Relaxed structures: TiSi3C4

One point defect at a time was put into TiSi3C4: C vacancy (site 3 of 4); Ti interstitial. The perfect cell has 32 atoms. Its lattice was held, and the atoms relaxed.

A neutral C vacancy (site 3 of 4) in TiSi3C4 (P3m1), 32-atom cell, spin-polarized, relaxed in PBEsol (VASP):
{"group": "P3m1", "cell": {"a": 6.271, "c": 10.31}, "sites": [["C", "1a", 0, 0, 0.9888], ["C", "1b", "1/3", "2/3", 0.7449], ["C", "1c", "2/3", "1/3", 0.2626], ["C", "3d", 0, 0.5, 0.9848], ["C", "3d", 0.167, 0.3341, 0.2659], ["C", "3d", 0.332, 0.166, 0.7433], ["C", "3d", 0.5017, 0.0034, 0.5059], ["Si", "1a", 0, 0, 0.6857], ["Si", "1b", "1/3", "2/3", 0.9321], ["Si", "1c", "2/3", "1/3", 0.4418], ["Si", "3d", 0.0007, 0.5004, 0.6896], ["Si", "3d", 0.1743, 0.3487, 0.4429], ["Si", "3d", 0.3319, 0.166, 0.9322], ["Ti", "1a", 0, 0, 0.1929], ["Ti", "3d", 0.0002, 0.5001, 0.1875]]}

A neutral Ti interstitial in TiSi3C4 (P3m1), 32-atom cell, spin-polarized, relaxed in PBEsol (VASP):
33
Lattice="6.2709 0 0 -3.1354 5.4307 0 0 0 10.3102" pbc="T T T"
Si 1.562 0.893 0.123
Ti 4.703 2.7 1.936
Ti 1.556 2.691 1.987
Ti -3.133 5.43 1.987
Ti 3.107 0.001 2.065
C -0.032 1.813 2.73
C 3.158 1.835 2.732
C -1.591 4.47 2.732
C 1.565 4.512 2.689
Si 3.167 1.786 4.548
Si -1.544 4.487 4.548
Si 1.577 4.505 4.498
Si 0.007 1.79 4.55
C 1.589 2.705 5.109
C 3.141 5.394 5.109
C -1.547 2.688 5.184
C 0.032 5.397 5.151
Si 1.668 2.719 6.951
Si 4.69 2.707 7.023
Si 3.169 5.318 6.951
Si 0.033 5.396 7.042
C 1.605 0.868 7.495
C 4.729 0.853 7.648
C 0.045 3.601 7.648
C 3.168 3.586 7.647
Ti 0.17 1.696 8.588
Si 3.119 3.614 9.548
Si 4.579 0.85 9.753
Si -0.028 3.732 9.753
C 6.213 0 10.128
C 1.525 2.742 10.128
C 4.707 2.697 10.099
C 3.106 0.001 10.245
